Relaxed structures: MgSiO3

The amount of Fe in MgSiO3 was varied, by putting it in place of one Si atom in cells of 60, 40 and 20 atoms. In each cell the atoms and the lattice relaxed.

MgSiO3 (C2/c), relaxed in PBEsol+U (Quantum ESPRESSO):
{"group": "C2/c", "cell": {"a": 9.402, "b": 8.839, "c": 5.005, "beta": 102.31}, "sites": [["Mg", "4e", 0, 0.0957, 0.75], ["Mg", "4e", 0, 0.2728, 0.25], ["O", "8f", 0.121, 0.2651, 0.6317], ["O", "8f", 0.1211, 0.0916, 0.1407], ["O", "8f", 0.1463, 0.4412, 0.0799], ["Si", "8f", 0.2018, 0.4092, 0.7858]]}

MgSiO3 (C2/c), relaxed in r2SCAN+rVV10 (our DFT code):
{"group": "C2/c", "cell": {"a": 9.351, "b": 8.779, "c": 4.977, "beta": 102.12}, "sites": [["Mg", "4e", 0, 0.0952, 0.75], ["Mg", "4e", 0, 0.2724, 0.25], ["O", "8f", 0.1213, 0.265, 0.6321], ["O", "8f", 0.1218, 0.0914, 0.1402], ["O", "8f", 0.1459, 0.4409, 0.0815], ["Si", "8f", 0.2013, 0.4092, 0.7868]]}

Fe substituting for Si in MgSiO3 (C2/c), 12.5% Fe, spin-polarized, relaxed in HSE06 (our DFT code):
40
Lattice="3.5984 -4.4066 4.9302 3.679 4.4305 4.8923 -5.8736 -4.4922 4.9684" pbc="T T T"
Mg -0.282 -0.873 1.229
O 0.466 -0.805 3.135
Si 2.036 -0.777 3.532
Mg -0.718 -2.402 3.684
O 2.625 -2.055 4.268
O -2.479 -3.946 4.594
O 2.294 0.506 4.57
O -0.08 -2.344 5.56
O -0.096 0.843 5.637
O -4.864 -3.687 5.651
Si -3.288 -3.671 6.032
Si 1.481 0.817 6.002
Mg 3.376 -2.01 6.142
Mg -1.351 -0.888 6.185
Si 0.499 -3.626 6.31
O 2.079 -3.604 6.684
O -2.649 -2.408 6.753
O 2.104 2.077 6.756
O 1.746 -0.482 7.029
O -3.014 -4.973 7.064
O -0.374 -3.909 7.686
O 4.416 0.541 7.79
O -0.833 -6.597 8.001
O 4.077 -2.051 8.025
O -0.658 -0.838 8.091
Si 0.924 -0.794 8.447
Mg 2.819 -3.534 8.61
Mg -1.875 -2.461 8.607
Fe -0.05 -5.333 8.808
Si 4.696 -0.796 8.772
O 6.281 -0.821 9.128
O 1.623 -5.157 9.214
O 1.513 -2.075 9.177
O 3.889 -0.49 10.187
O -0.993 -5.094 10.406
O -1.235 -2.47 10.508
Mg 2.106 -2.091 11.049
Si -0.663 -3.736 11.291
O 0.922 -3.683 11.633
Mg 1.604 -3.667 13.57

Fe substituting for Si in MgSiO3 (C2/c), 12.5% Fe, spin-polarized, relaxed in PBEsol (our DFT code):
40
Lattice="3.6187 -4.397 4.9575 3.6915 4.4213 4.9258 -5.8202 -4.4745 4.9396" pbc="T T T"
Mg -0.266 -0.865 1.232
O 0.474 -0.802 3.144
Si 2.055 -0.781 3.531
Mg -0.733 -2.423 3.696
O 2.635 -2.058 4.293
O -2.408 -3.903 4.546
O 2.348 0.528 4.556
O -4.815 -3.674 5.623
O -0.041 -2.329 5.563
O -0.059 0.837 5.641
Si -3.231 -3.643 6
Si 1.527 0.819 6.003
Mg 3.383 -1.989 6.177
Mg -1.305 -0.865 6.193
Si 0.528 -3.615 6.331
O 2.115 -3.602 6.709
O -2.596 -2.383 6.747
O 2.133 2.081 6.781
O -2.939 -4.968 7.02
O 1.813 -0.504 7.017
O -0.347 -3.877 7.72
O 4.429 0.551 7.857
O -0.786 -6.569 8.016
O 4.116 -2.062 8.06
O -0.608 -0.83 8.101
Si 0.981 -0.793 8.452
Mg 2.862 -3.536 8.641
Mg -1.831 -2.483 8.617
Fe -0.01 -5.305 8.839
Si 4.723 -0.804 8.829
O 1.667 -5.134 9.245
O 1.567 -2.071 9.205
O 6.313 -0.823 9.19
O 3.901 -0.515 10.259
O -0.936 -5.092 10.446
O -1.161 -2.451 10.52
Mg 2.2 -2.037 11.078
Si -0.587 -3.714 11.319
O 1.005 -3.663 11.66
Mg 1.686 -3.656 13.601

Fe substituting for Si in MgSiO3 (C2/c), 12.5% Fe, spin-polarized, relaxed in r2SCAN (our DFT code):
40
Lattice="3.6145 -4.3902 4.9424 3.6848 4.4145 4.9124 -5.8185 -4.4651 4.9306" pbc="T T T"
Mg -0.268 -0.862 1.229
O 0.482 -0.799 3.136
Si 2.054 -0.776 3.524
Mg -0.722 -2.409 3.685
O 2.635 -2.048 4.277
O -2.416 -3.904 4.542
O 2.336 0.524 4.548
O -4.808 -3.664 5.613
O -0.044 -2.328 5.553
O -0.057 0.836 5.626
Si -3.23 -3.642 5.99
Si 1.521 0.816 5.99
Mg 3.381 -1.992 6.16
Mg -1.309 -0.866 6.178
Si 0.522 -3.608 6.317
O 2.103 -3.595 6.692
O -2.601 -2.384 6.729
O 2.128 2.073 6.761
O -2.944 -4.956 7.009
O 1.8 -0.497 7.003
O -0.35 -3.867 7.699
O 4.425 0.55 7.834
O -0.779 -6.573 7.985
O 4.106 -2.049 8.043
O -0.608 -0.827 8.081
Si 0.975 -0.789 8.432
Mg 2.856 -3.528 8.617
Mg -1.835 -2.465 8.597
Fe -0.012 -5.305 8.814
Si 4.712 -0.796 8.806
O 1.667 -5.131 9.22
O 1.559 -2.063 9.177
O 6.296 -0.818 9.164
O 3.899 -0.505 10.229
O -0.947 -5.07 10.419
O -1.167 -2.444 10.499
Mg 2.187 -2.047 11.046
Si -0.598 -3.704 11.292
O 0.988 -3.658 11.629
Mg 1.677 -3.647 13.565

Fe substituting for Si in MgSiO3 (C2/c), 12.5% Fe, spin-polarized, relaxed in r2SCAN+rVV10 (our DFT code):
40
Lattice="3.6152 -4.3727 4.9404 3.6815 4.3957 4.9125 -5.7793 -4.4432 4.9026" pbc="T T T"
Mg -0.262 -0.854 1.227
O 0.49 -0.796 3.128
Si 2.062 -0.775 3.514
Mg -0.719 -2.406 3.679
O 2.637 -2.043 4.275
O -2.378 -3.874 4.509
O 2.354 0.531 4.528
O -0.025 -2.314 5.54
O -4.771 -3.646 5.583
O -0.039 0.83 5.61
Si -3.195 -3.62 5.96
Si 1.539 0.815 5.973
Mg 3.378 -1.981 6.158
Mg -1.284 -0.854 6.162
Si 0.532 -3.592 6.31
O 2.112 -3.584 6.685
O -2.573 -2.364 6.706
O 2.133 2.07 6.754
O -2.898 -4.939 6.97
O 1.825 -0.503 6.978
O -0.338 -3.843 7.694
O 4.418 0.552 7.839
O -0.746 -6.55 7.961
O 4.114 -2.048 8.035
O -0.582 -0.82 8.06
Si 0.999 -0.786 8.41
Mg 2.868 -3.519 8.605
Mg -1.809 -2.461 8.576
Fe 0.012 -5.286 8.799
Si 4.711 -0.796 8.805
O 1.687 -5.11 9.207
O 1.577 -2.057 9.161
O 6.293 -0.815 9.165
O 3.894 -0.515 10.231
O -0.921 -5.049 10.401
O -1.13 -2.424 10.472
Mg 2.218 -2.024 11.024
Si -0.565 -3.682 11.269
O 1.019 -3.639 11.607
Mg 1.709 -3.635 13.539

Fe substituting for Si in MgSiO3 (C2/c), 25% Fe, spin-polarized, relaxed in HSE06 (our DFT code):
20
Lattice="1.0719 0.0519 -4.9579 -4.8233 -4.4829 0.0238 -4.6887 4.344 -0.0427" pbc="T T T"
O -2.425 -0.618 -4.434
O -2.625 2.015 -4.358
O -7.413 0.778 -4.271
Si -5.837 0.778 -3.887
Mg -4.059 -2.035 -3.773
Mg -3.862 3.527 -3.738
Si -2.069 0.751 -3.553
O -0.479 0.804 -3.206
O -5.188 2.023 -3.13
O -5.568 -0.533 -2.863
O -2.899 0.554 -2.132
O -3.371 -2.156 -1.894
O -7.959 -0.882 -1.811
Si -6.384 -0.832 -1.427
Mg -4.289 1.95 -1.305
Mg -4.6 -3.64 -1.229
Fe -2.568 -0.928 -1.052
O -5.8 -2.109 -0.684
O -0.89 -0.764 -0.638
O -6.116 0.446 -0.382

Fe substituting for Si in MgSiO3 (C2/c), 25% Fe, spin-polarized, relaxed in PBEsol (our DFT code):
20
Lattice="1.0479 0.0483 -4.9653 -4.8074 -4.4719 0.0008 -4.6735 4.3334 -0.0591" pbc="T T T"
O -2.446 -0.642 -4.438
O -2.629 2.012 -4.383
O -7.408 0.764 -4.319
Si -5.824 0.784 -3.937
Mg -4.062 -2.018 -3.792
Mg -3.855 3.524 -3.755
Si -2.072 0.745 -3.567
O -0.478 0.797 -3.212
O -5.184 2.03 -3.157
O -5.542 -0.548 -2.919
O -2.908 0.558 -2.138
O -3.378 -2.149 -1.908
O -7.947 -0.882 -1.845
Si -6.362 -0.836 -1.468
Mg -4.584 -3.635 -1.251
Mg -4.322 1.918 -1.312
Fe -2.576 -0.921 -1.061
O -5.789 -2.114 -0.704
O -0.898 -0.758 -0.634
O -6.063 0.468 -0.437

Fe substituting for Si in MgSiO3 (C2/c), 25% Fe, spin-polarized, relaxed in r2SCAN (our DFT code):
20
Lattice="1.0497 0.0458 -4.9542 -4.8029 -4.4648 0.0012 -4.6743 4.3322 -0.0553" pbc="T T T"
O -2.449 -0.626 -4.424
O -2.628 2.012 -4.365
O -7.397 0.767 -4.306
Si -5.82 0.779 -3.922
Mg -4.057 -2.023 -3.786
Mg -3.857 3.522 -3.743
Si -2.077 0.749 -3.554
O -0.488 0.795 -3.204
O -5.184 2.023 -3.151
O -5.542 -0.542 -2.905
O -2.909 0.565 -2.13
O -3.366 -2.158 -1.912
O -7.935 -0.876 -1.839
Si -6.357 -0.83 -1.461
Mg -4.312 1.929 -1.307
Mg -4.58 -3.629 -1.249
Fe -2.573 -0.925 -1.056
O -5.781 -2.104 -0.706
O -0.893 -0.76 -0.634
O -6.069 0.464 -0.428

Fe substituting for Si in MgSiO3 (C2/c), 25% Fe, spin-polarized, relaxed in PBEsol+U (Quantum ESPRESSO):
20
Lattice="1.0358 0.0355 -4.9661 -4.7918 -4.4869 -0.0194 -4.6781 4.369 -0.06" pbc="T T T"
O -2.488 -0.619 -4.411
O -2.63 2.038 -4.378
O -7.406 0.778 -4.341
Si -5.82 0.788 -3.958
Mg -4.06 -2.032 -3.813
Mg -3.872 3.546 -3.76
Si -2.099 0.763 -3.55
O -0.496 0.794 -3.218
O -5.19 2.038 -3.176
O -5.532 -0.545 -2.946
O -2.927 0.597 -2.115
O -3.361 -2.201 -1.945
O -7.935 -0.875 -1.868
Si -6.349 -0.825 -1.494
Mg -4.579 -3.665 -1.28
Mg -4.327 1.937 -1.311
Fe -2.588 -0.935 -1.047
O -5.752 -2.102 -0.738
O -0.876 -0.785 -0.642
O -6.054 0.483 -0.463

Fe substituting for Si in MgSiO3 (C2/c), 25% Fe, spin-polarized, relaxed in r2SCAN+rVV10 (our DFT code):
20
Lattice="1.0338 0.0437 -4.9418 -4.7814 -4.4437 -0.0113 -4.6578 4.3162 -0.065" pbc="T T T"
O -2.461 -0.628 -4.414
O -2.624 2.01 -4.362
O -7.376 0.764 -4.319
Si -5.8 0.781 -3.935
Mg -4.051 -2.01 -3.788
Mg -3.849 3.513 -3.741
Si -2.081 0.747 -3.547
O -0.494 0.789 -3.196
O -5.175 2.023 -3.155
O -5.515 -0.544 -2.925
O -2.912 0.567 -2.123
O -3.352 -2.156 -1.92
O -7.907 -0.868 -1.854
Si -6.33 -0.825 -1.479
Mg -4.563 -3.617 -1.258
Mg -4.312 1.916 -1.308
Fe -2.569 -0.924 -1.057
O -5.76 -2.095 -0.717
O -0.893 -0.759 -0.63
O -6.031 0.478 -0.455
